Relaxed structures: Cs2MoO2S2

In Cs2MoO2S2, a fraction x of the Mo atoms was replaced by W. Every composition used one cell of 14 atoms with 2 of these sites, and the atoms and the lattice relaxed.

Cs4MoWO4S4 (C2), relaxed in PBEsol (our DFT code):
{"group": "C2", "cell": {"a": 11.942, "b": 7.598, "c": 10.214, "beta": 121.3}, "sites": [["Cs", "4c", 0.2071, 0.9472, 0.08], ["Cs", "4c", 0.2073, 0.0529, 0.581], ["Mo", "2a", 0, 0.425, 0], ["O", "4c", 0.141, 0.5549, 0.0725], ["O", "4c", 0.1416, 0.444, 0.5729], ["S", "4c", 0.0183, 0.2546, 0.1862], ["S", "4c", 0.0183, 0.7459, 0.6872], ["W", "2b", 0, 0.576, 0.5]]}

Cs4MoWO4S4 (C2), relaxed in r2SCAN (our DFT code):
{"group": "C2", "cell": {"a": 11.993, "b": 7.737, "c": 10.217, "beta": 120.4}, "sites": [["Cs", "4c", 0.2041, 0.9425, 0.5817], ["Cs", "4c", 0.2042, 0.0578, 0.0822], ["Mo", "2b", 0, 0.4213, 0.5], ["O", "4c", 0.1386, 0.5491, 0.5696], ["O", "4c", 0.1391, 0.4499, 0.07], ["S", "4c", 0.0174, 0.7464, 0.187], ["S", "4c", 0.0174, 0.2537, 0.6863], ["W", "2a", 0, 0.5796, 0]]}

Cs4MoWO4S4 (C2), relaxed in LDA (SIESTA) (doubtful: it relaxed to a cell whose proportions differ from the given one's by over 8%):
{"group": "C2", "cell": {"a": 11.346, "b": 7.463, "c": 9.413, "beta": 116.82}, "sites": [["Cs", "4c", 0.1966, 0.9448, 0.0878], ["Cs", "4c", 0.1968, 0.0552, 0.5889], ["Mo", "2a", 0, 0.4243, 0], ["O", "4c", 0.1447, 0.5542, 0.069], ["O", "4c", 0.145, 0.4449, 0.5695], ["S", "4c", 0.011, 0.7495, 0.6961], ["S", "4c", 0.0112, 0.2509, 0.1957], ["W", "2b", 0, 0.5767, 0.5]]}

Cs2WO2S2 (C2/c), relaxed in PBEsol (our DFT code):
{"group": "C2/c", "cell": {"a": 11.968, "b": 7.606, "c": 10.224, "beta": 121.29}, "sites": [["Cs", "8f", 0.2071, 0.0536, 0.3302], ["O", "8f", 0.1413, 0.4443, 0.3228], ["S", "8f", 0.0182, 0.2541, 0.937], ["W", "4e", 0, 0.4238, 0.75]]}

Cs2WO2S2 (C2/c), relaxed in r2SCAN (our DFT code):
{"group": "C2/c", "cell": {"a": 12.014, "b": 7.742, "c": 10.223, "beta": 120.37}, "sites": [["Cs", "8f", 0.2041, 0.0584, 0.8319], ["O", "8f", 0.1388, 0.4502, 0.8199], ["S", "8f", 0.0173, 0.2534, 0.4368], ["W", "4e", 0, 0.4201, 0.25]]}
